Ir2O3 (Pnma)

This crystal was modelled from Ti2O3 (Pnma) by replacing Ti by Ir.

VASP relaxed the cell in PBE, with PBE PAW potentials (O, Ir), a 520 eV cutoff, Gaussian smearing of 0.1 eV.

Computing times, on virtual CPUs of a shared server
Method | k-points | One run
PBE (VASP) | 4×11×4 | 3.6 min on 12 CPUs
One run is the wall time to compute the 20-atom cell from scratch, at fixed geometry with those k-points, plus any analysis of its bands, orbitals and charges, which differs between methods.

An atom moved by 2.4 Å as the cell relaxed, so its bonds may not be those that it was built with. The cell's proportions changed by 64% as it relaxed. A machine-learned potential finds that this structure, once disturbed, distorts and gains at least 28 meV per atom. The density of states is a broadened average over interpolated bands, and can be 20% or more from the value at the Fermi level itself.

The crystal is orthorhombic (Pnma). Its primitive cell in extended XYZ format, in Å:
20
Lattice="12.3596 0 0 0 2.7192 0 0 0 8.7896" pbc="T T T"
O 11.055 0.68 0.793
O 4.875 0.68 3.602
O 1.305 2.039 7.997
O 7.485 2.039 5.187
O 0.944 0.68 3.285
O 7.123 0.68 1.11
O 11.416 2.039 5.505
O 5.236 2.039 7.679
O 8.808 0.68 7.626
O 2.628 0.68 5.558
O 3.552 2.039 1.163
O 9.732 2.039 3.231
Ir 10.331 0.68 6.359
Ir 4.151 0.68 6.825
Ir 2.029 2.039 2.43
Ir 8.208 2.039 1.965
Ir 2.373 0.68 0.097
Ir 8.553 0.68 4.298
Ir 9.986 2.039 8.693
Ir 3.806 2.039 4.491

Method | Formation energy (eV/atom) | Volume per atom (Å³) | Density of states within 0.4 eV of E_F (states/eV per atom)
PBE | −0.168 | 14.77 | 0.87

It has no band gap in PBE, and the states at the Fermi level are mainly Ir d and O p. The machine-learned potential SevenNet-0 has no result, as it relaxes the crystal to another structure.